Relaxed structures: SnMoS3Se

In SnMoS3Se at 6 GPa, every Mo atom was replaced by Ti or V. Each began in the structure of SnMoS3Se, and the atoms and the lattice relaxed at 6 GPa within its symmetry.

SnTiS3Se (P3m1), at 6 GPa, relaxed in PBE+D3(BJ) (GPAW):
{"group": "P3m1", "cell": {"a": 3.429, "c": 10.964}, "sites": [["S", "1a", 0, 0, 0.8842], ["S", "1c", "2/3", "1/3", 0.0996], ["S", "1c", "2/3", "1/3", 0.3971], ["Se", "1a", 0, 0, 0.6118], ["Sn", "1a", 0, 0, 0.2475], ["Ti", "1c", "2/3", "1/3", 0.7597]]}

SnVS3Se (P3m1), at 6 GPa, spin-polarized, relaxed in PBE+D3(BJ) (GPAW):
{"group": "P3m1", "cell": {"a": 3.359, "c": 10.923}, "sites": [["S", "1a", 0, 0, 0.8812], ["S", "1c", "2/3", "1/3", 0.097], ["S", "1c", "2/3", "1/3", 0.3987], ["Se", "1a", 0, 0, 0.6162], ["Sn", "1a", 0, 0, 0.2472], ["V", "1c", "2/3", "1/3", 0.7597]]}
